Computed properties of Hf3SiGe2O12 (P2)

This crystal was built from SnSiO4 (P2; itself made from SiO2 by substitution) by replacing 66.7% of the Si by Ge in an ordered pattern, then replacing Sn by Hf.

We optimised the atoms and lattice with plane-wave PBE in Quantum ESPRESSO, keeping the symmetry. We then ran the hybrid HSE06 (VASP) on the result. For comparison we relaxed it with the machine-learned potential MACE-MPA-0.

Computing times, on virtual CPUs of a shared server
Method | k-points | One run
PBE (Quantum ESPRESSO) | 4×4×2 | 6.6 min on 8 CPUs
r2SCAN (VASP) | 4×4×2 | not given
HSE06 (VASP) | 2×2×1 | not given
MACE-MPA-0 | n/a | under 1 s on 1 CPU
One run is the wall time to compute the 18-atom cell from scratch, at fixed geometry with those k-points, plus any analysis of its bands, orbitals and charges, which differs between methods.

An atom moved by 1.9 Å as the cell relaxed, so its bonds may not be those that it was built with.

data_Hf3SiGe2O12
_symmetry_space_group_name_H-M 'P2'
_symmetry_Int_Tables_number 3
_cell_length_a 5.743
_cell_length_b 6.255
_cell_length_c 9.936
_cell_angle_alpha 90
_cell_angle_beta 92.54
_cell_angle_gamma 90
loop_
_atom_site_label
_atom_site_fract_x
_atom_site_fract_y
_atom_site_fract_z
O1 0.1748 0.519 0.6325
O2 0.347 0.193 0.0979
O3 0.4492 0.7709 0.2621
O4 0.6909 0.4899 0.0854
O5 0.1972 0.1579 0.3973
O6 0.082 0.8654 0.8139
Si1 0.5 0.3419 0
Ge1 0.7208 0.6619 0.2255
Hf1 0.2233 0.9982 0.2304
Hf2 0 0.3455 0.5

Hf has 4 O at 1.94 to 1.97 Å; Si has 4 O at 1.63 to 1.64 Å; Ge has 4 O at 1.75 to 1.76 Å.

Band gap (eV): PBE gives 4.33, HSE06 gives 5.99
Formation energy (eV/atom): PBE gives −2.637, MACE-MPA-0 gives −2.807
Volume per atom (Å³): PBE gives 19.81, MACE-MPA-0 gives 19.28

In PBE the gap is indirect; the valence edge is mainly O p. Local-orbital PBEsol in the program SIESTA has no result, as its relaxation didn't settle in 14 steps.

At 0 K, MACE-MPA-0 finds a vibration that is very soft or unstable.